Magnetic moments of Dy3NiSi2 (Pnma)

The starting structure is Materials Project mp-1192305.

VASP relaxed the atoms and the lattice in PBE, with PBE PAW potentials (Si, Ni_pv, Dy_3), a 520 eV cutoff, Gaussian smearing of 0.1 eV and 3×7×3 k-points along the computed cell's own vectors. The spins are collinear and spin–orbit coupling is left out, so no moment has an orbital part. An atom's moment is the part within a sphere round it, so the atoms' moments needn't add up to the cell's. In a test, a search of spin orders like the one below ended with antiparallel spins for three in four known antiferromagnets, and with parallel ones for seven in eight ferromagnets.

Computing times, on virtual CPUs of a shared server
Method | k-points | Work | Runs | Total CPU time
PBE (VASP) | 3×7×3 | 1 cell of 24 atoms, relaxed | 6 | 13 h
A total includes any relaxation, mostly from another method's geometry, and further runs for band edges, spin states, other properties or references, whose cells and meshes can differ.

The 4f electrons of Dy are frozen in the core, as in Dy³⁺, so no computed moment includes theirs. By Hund's rules the free ion has 10 μB, from spin and orbit together, and a crystal's field can lower that. The PBE formation energy is against the pure elements, each relaxed by the same method, and has no fitted corrections. In a test on known compounds, such values lay typically 0.05 eV per atom from measured enthalpies, and over 0.18 in one case of ten. It doesn't show whether the crystal is stable against other compounds.

The crystal is orthorhombic (Pnma). Its 24-atom cell in fractional coordinates:
a, b, c = 11.266, 4.115, 11.254 Å; α, β, γ = 90°, 90°, 90°
Si 0.9745 0.25 0.8127
Si 0.4745 0.25 0.6873
Si 0.0255 0.75 0.1873
Si 0.5255 0.75 0.3127
Si 0.8027 0.25 0.4943
Si 0.3027 0.25 0.0057
Si 0.1973 0.75 0.5057
Si 0.6973 0.75 0.9943
Ni 0.63 0.25 0.3651
Ni 0.13 0.25 0.1349
Ni 0.37 0.75 0.6349
Ni 0.87 0.75 0.8651
Dy 0.8831 0.25 0.0594
Dy 0.3831 0.25 0.4406
Dy 0.1169 0.75 0.9406
Dy 0.6169 0.75 0.5594
Dy 0.5588 0.25 0.124
Dy 0.0588 0.25 0.376
Dy 0.4412 0.75 0.876
Dy 0.9412 0.75 0.624
Dy 0.7137 0.25 0.8035
Dy 0.2137 0.25 0.6965
Dy 0.2863 0.75 0.1965
Dy 0.7863 0.75 0.3035

Spin moments in μB, without the 4f electrons of Dy, in the same order of atoms:
PBE: 0.00 0.00 0.00 0.00 0.00 0.00 0.00 0.00 0.01 −0.01 −0.01 0.01 0.04 −0.04 −0.04 0.04 0.03 −0.03 −0.03 0.03 0.07 −0.07 −0.07 0.07

Property | Method and value
Net spin moment of the 24-atom cell, without the 4f electrons of Dy | PBE gives 0.00 μB
Formation energy | PBE gives −0.745 eV/atom
Volume | PBE gives 21.74 Å³ per atom

In PBE the state given has no atom with a moment of 0.1 μB or more, and no gap or one of under 0.1 eV. Its spins started with sizes of 1.5 μB on Ni. The crystal was first relaxed from a start with parallel spins, and two other patterns of signs were then tried at that geometry. The lower lay 1 meV per atom of Ni below the first state, so it was relaxed in its turn and is the one given. The first had no atom with a moment of 0.1 μB or more, with a net moment of 0.02 μB for this cell. So small a difference leaves the true order open. The relaxation kept the symmetry of the atoms and their starting spins. Any distortions of under 0.02 Å were then averaged out.